Relaxed structures: IrCoCuAl3

In IrCoCuAl3, a fraction x of the Co atoms was replaced by Ni. Every composition used one cell of 12 atoms with 2 of these sites, and the atoms and the lattice relaxed.

IrCoCuAl3 (P4mm), spin-polarized, relaxed in AM05 (VASP):
{"group": "P4mm", "cell": {"a": 2.91, "c": 8.863}, "sites": [["Al", "1a", 0, 0, 0.3355], ["Al", "1a", 0, 0, 0.6777], ["Al", "1a", 0, 0, 0.9859], ["Co", "1b", 0.5, 0.5, 0.8301], ["Cu", "1b", 0.5, 0.5, 0.5083], ["Ir", "1b", 0.5, 0.5, 0.1625]]}

IrCoCuAl3 (P4mm), spin-polarized, relaxed in HSE06 (our DFT code):
{"group": "P4mm", "cell": {"a": 2.936, "c": 8.87}, "sites": [["Al", "1b", 0.5, 0.5, 0.3325], ["Al", "1b", 0.5, 0.5, 0.6796], ["Al", "1b", 0.5, 0.5, 0.9865], ["Co", "1a", 0, 0, 0.8313], ["Cu", "1a", 0, 0, 0.507], ["Ir", "1a", 0, 0, 0.163]]}

Ir2CoNiCu2Al6 (I4mm), relaxed in PBEsol (our DFT code):
{"group": "I4mm", "cell": {"a": 4.132, "c": 17.697}, "sites": [["Al", "4b", 0, 0.5, 0.168], ["Al", "4b", 0, 0.5, 0.3383], ["Al", "4b", 0, 0.5, 0.4933], ["Co", "2a", 0, 0, 0.915], ["Cu", "2a", 0, 0, 0.2521], ["Cu", "2a", 0, 0, 0.7554], ["Ir", "2a", 0, 0, 0.081], ["Ir", "2a", 0, 0, 0.5821], ["Ni", "2a", 0, 0, 0.4152]]}

Ir2CoNiCu2Al6 (I4mm), relaxed in AM05 (VASP):
{"group": "I4mm", "cell": {"a": 4.13, "c": 17.698}, "sites": [["Al", "4b", 0, 0.5, 0.1679], ["Al", "4b", 0, 0.5, 0.3384], ["Al", "4b", 0, 0.5, 0.4934], ["Co", "2a", 0, 0, 0.9151], ["Cu", "2a", 0, 0, 0.2521], ["Cu", "2a", 0, 0, 0.7552], ["Ir", "2a", 0, 0, 0.081], ["Ir", "2a", 0, 0, 0.582], ["Ni", "2a", 0, 0, 0.4153]]}

Ir2CoNiCu2Al6 (I4mm), relaxed in HSE06 (our DFT code):
{"group": "I4mm", "cell": {"a": 4.128, "c": 17.819}, "sites": [["Al", "4b", 0, 0.5, 0.1664], ["Al", "4b", 0, 0.5, 0.3397], ["Al", "4b", 0, 0.5, 0.4933], ["Co", "2a", 0, 0, 0.9159], ["Cu", "2a", 0, 0, 0.2518], ["Cu", "2a", 0, 0, 0.7562], ["Ir", "2a", 0, 0, 0.0802], ["Ir", "2a", 0, 0, 0.5815], ["Ni", "2a", 0, 0, 0.4156]]}

IrNiCuAl3 (P4mm), relaxed in AM05 (VASP):
{"group": "P4mm", "cell": {"a": 2.945, "c": 8.745}, "sites": [["Al", "1a", 0, 0, 0.3365], ["Al", "1a", 0, 0, 0.675], ["Al", "1a", 0, 0, 0.9878], ["Cu", "1b", 0.5, 0.5, 0.5057], ["Ir", "1b", 0.5, 0.5, 0.1642], ["Ni", "1b", 0.5, 0.5, 0.8308]]}
